Relaxed structures: PbAl2HfO6

In PbAl2HfO6, every Pb atom was replaced by Mg, Ca or Ba. Each began in the structure of PbAl2HfO6, and the atoms and the lattice relaxed within its symmetry.

PbAl2HfO6 (Imm2), unstable to distortion according to a learned potential, relaxed in PBEsol (VASP):
{"group": "Imm2", "cell": {"a": 5.37, "b": 7.416, "c": 5.239}, "sites": [["Al", "4d", 0, 0.2442, 0.5009], ["Hf", "2b", 0, 0.5, 0.0375], ["O", "2a", 0, 0, 0.4381], ["O", "2b", 0, 0.5, 0.6424], ["O", "8e", 0.2229, 0.3058, 0.2208], ["Pb", "2a", 0, 0, 0.9972]]}

MgAl2HfO6 (Imm2), relaxed in PBEsol (VASP):
{"group": "Imm2", "cell": {"a": 5.133, "b": 7.455, "c": 4.951}, "sites": [["Al", "4d", 0, 0.243, 0.4984], ["Hf", "2b", 0, 0.5, 0.0413], ["Mg", "2a", 0, 0, 0.9651], ["O", "2a", 0, 0, 0.3695], ["O", "2b", 0, 0.5, 0.6404], ["O", "8e", 0.2454, 0.3222, 0.2467]]}

BaAl2HfO6 (Imm2), unstable to distortion according to a learned potential, relaxed in PBEsol (VASP):
{"group": "Imm2", "cell": {"a": 5.452, "b": 7.485, "c": 5.291}, "sites": [["Al", "4d", 0, 0.2426, 0.4998], ["Ba", "2a", 0, 0, 0.9976], ["Hf", "2b", 0, 0.5, 0.039], ["O", "2a", 0, 0, 0.4525], ["O", "2b", 0, 0.5, 0.6473], ["O", "8e", 0.2189, 0.3041, 0.216]]}
